Relaxed structures: CaF2

Biaxial strain was applied to CaF2 in the (110) plane. Positive strain is tensile. The atoms and the rest of the lattice relaxed, so that the only stress is the imposed one.

CaF2 (Fm-3m), relaxed in SCAN+rVV10 (VASP):
{"group": "Fm-3m", "cell": {"a": 5.429}, "sites": [["Ca", "4a", 0, 0, 0], ["F", "8c", 0.25, 0.25, 0.25]]}

CaF2 (Fm-3m), relaxed in LDA (CP2K):
{"group": "Fm-3m", "cell": {"a": 5.367}, "sites": [["Ca", "4a", 0, 0, 0], ["F", "8c", 0.25, 0.25, 0.25]]}

CaF2 (Fm-3m), -3% biaxial strain in the (110) plane, relaxed in HSE06 (our DFT code):
{"group": "Immm", "cell": {"a": 3.75, "b": 3.967, "c": 5.304}, "sites": [["Ca", "2a", 0, 0, 0], ["F", "4j", 0, 0.5, 0.2463]]}

CaF2 (Fm-3m), -3% biaxial strain in the (110) plane, relaxed in PBEsol (our DFT code):
{"group": "Immm", "cell": {"a": 3.718, "b": 3.936, "c": 5.258}, "sites": [["Ca", "2a", 0, 0, 0], ["F", "4j", 0, 0.5, 0.2458]]}

CaF2 (Fm-3m), -3% biaxial strain in the (110) plane, relaxed in r2SCAN (our DFT code):
{"group": "Immm", "cell": {"a": 3.731, "b": 3.947, "c": 5.276}, "sites": [["Ca", "2a", 0, 0, 0], ["F", "4j", 0, 0.5, 0.2457]]}

CaF2 (Fm-3m), -3% biaxial strain in the (110) plane, relaxed in SCAN+rVV10 (VASP):
{"group": "Immm", "cell": {"a": 3.724, "b": 3.938, "c": 5.266}, "sites": [["Ca", "2a", 0, 0, 0], ["F", "4j", 0, 0.5, 0.2452]]}

CaF2 (Fm-3m), -3% biaxial strain in the (110) plane, relaxed in LDA (CP2K):
{"group": "Immm", "cell": {"a": 3.681, "b": 3.898, "c": 5.206}, "sites": [["Ca", "2a", 0, 0, 0], ["F", "4j", 0, 0.5, 0.245]]}

CaF2 (Fm-3m), -1.5% biaxial strain in the (110) plane, relaxed in HSE06 (our DFT code):
{"group": "Immm", "cell": {"a": 3.808, "b": 3.916, "c": 5.386}, "sites": [["Ca", "2a", 0, 0, 0], ["F", "4j", 0, 0.5, 0.2482]]}

CaF2 (Fm-3m), -1.5% biaxial strain in the (110) plane, relaxed in PBEsol (our DFT code):
{"group": "Immm", "cell": {"a": 3.775, "b": 3.884, "c": 5.339}, "sites": [["Ca", "2a", 0, 0, 0], ["F", "4j", 0, 0.5, 0.248]]}

CaF2 (Fm-3m), -1.5% biaxial strain in the (110) plane, relaxed in r2SCAN (our DFT code):
{"group": "Immm", "cell": {"a": 3.788, "b": 3.896, "c": 5.358}, "sites": [["Ca", "2a", 0, 0, 0], ["F", "4j", 0, 0.5, 0.248]]}

CaF2 (Fm-3m), -1.5% biaxial strain in the (110) plane, relaxed in SCAN+rVV10 (VASP):
{"group": "Immm", "cell": {"a": 3.782, "b": 3.888, "c": 5.348}, "sites": [["Ca", "2a", 0, 0, 0], ["F", "4j", 0, 0.5, 0.2476]]}

CaF2 (Fm-3m), -1.5% biaxial strain in the (110) plane, relaxed in LDA (CP2K):
{"group": "Immm", "cell": {"a": 3.738, "b": 3.846, "c": 5.286}, "sites": [["Ca", "2a", 0, 0, 0], ["F", "4j", 0, 0.5, 0.2476]]}

CaF2 (Fm-3m), +1.5% biaxial strain in the (110) plane, relaxed in HSE06 (our DFT code):
{"group": "Immm", "cell": {"a": 3.819, "b": 3.924, "c": 5.55}, "sites": [["Ca", "2a", 0, 0, 0], ["F", "4j", 0, 0.5, 0.2486]]}

CaF2 (Fm-3m), +1.5% biaxial strain in the (110) plane, relaxed in PBEsol (our DFT code):
{"group": "Immm", "cell": {"a": 3.784, "b": 3.89, "c": 5.502}, "sites": [["Ca", "2a", 0, 0, 0], ["F", "4j", 0, 0.5, 0.2483]]}

CaF2 (Fm-3m), +1.5% biaxial strain in the (110) plane, relaxed in r2SCAN (our DFT code):
{"group": "Immm", "cell": {"a": 3.798, "b": 3.904, "c": 5.521}, "sites": [["Ca", "2a", 0, 0, 0], ["F", "4j", 0, 0.5, 0.2483]]}

CaF2 (Fm-3m), +1.5% biaxial strain in the (110) plane, relaxed in SCAN+rVV10 (VASP):
{"group": "Immm", "cell": {"a": 3.786, "b": 3.897, "c": 5.511}, "sites": [["Ca", "2a", 0, 0, 0], ["F", "4j", 0, 0.5, 0.2477]]}

CaF2 (Fm-3m), +1.5% biaxial strain in the (110) plane, relaxed in LDA (CP2K):
{"group": "Immm", "cell": {"a": 3.747, "b": 3.852, "c": 5.447}, "sites": [["Ca", "2a", 0, 0, 0], ["F", "4j", 0, 0.5, 0.2481]]}

CaF2 (Fm-3m), +3% biaxial strain in the (110) plane, relaxed in HSE06 (our DFT code):
{"group": "Immm", "cell": {"a": 3.774, "b": 3.982, "c": 5.632}, "sites": [["Ca", "2a", 0, 0, 0], ["F", "4j", 0, 0.5, 0.2477]]}

CaF2 (Fm-3m), +3% biaxial strain in the (110) plane, relaxed in PBEsol (our DFT code):
{"group": "Immm", "cell": {"a": 3.738, "b": 3.948, "c": 5.583}, "sites": [["Ca", "2a", 0, 0, 0], ["F", "4j", 0, 0.5, 0.2471]]}

CaF2 (Fm-3m), +3% biaxial strain in the (110) plane, relaxed in SCAN+rVV10 (VASP):
{"group": "Immm", "cell": {"a": 3.74, "b": 3.954, "c": 5.592}, "sites": [["Ca", "2a", 0, 0, 0], ["F", "4j", 0, 0.5, 0.2459]]}

CaF2 (Fm-3m), +3% biaxial strain in the (110) plane, relaxed in LDA (CP2K):
{"group": "Immm", "cell": {"a": 3.7, "b": 3.909, "c": 5.528}, "sites": [["Ca", "2a", 0, 0, 0], ["F", "4j", 0, 0.5, 0.2461]]}

CaF2 (Fm-3m), +3% biaxial strain in the (110) plane, other dimensions held, relaxed in HSE06 (our DFT code):
{"group": "Immm", "cell": {"a": 3.866, "b": 3.982, "c": 5.632}, "sites": [["Ca", "2a", 0, 0, 0], ["F", "4j", 0, 0.5, 0.2491]]}

CaF2 (Fm-3m), +3% biaxial strain in the (110) plane, other dimensions held, relaxed in PBEsol (our DFT code):
{"group": "Immm", "cell": {"a": 3.833, "b": 3.948, "c": 5.583}, "sites": [["Ca", "2a", 0, 0, 0], ["F", "4j", 0, 0.5, 0.2488]]}

CaF2 (Fm-3m), +3% biaxial strain in the (110) plane, other dimensions held, relaxed in SCAN+rVV10 (VASP):
{"group": "Immm", "cell": {"a": 3.839, "b": 3.954, "c": 5.592}, "sites": [["Ca", "2a", 0, 0, 0], ["F", "4j", 0, 0.5, 0.2482]]}

CaF2 (Fm-3m), +3% biaxial strain in the (110) plane, other dimensions held, relaxed in LDA (CP2K):
{"group": "Immm", "cell": {"a": 3.795, "b": 3.909, "c": 5.528}, "sites": [["Ca", "2a", 0, 0, 0], ["F", "4j", 0, 0.5, 0.2483]]}
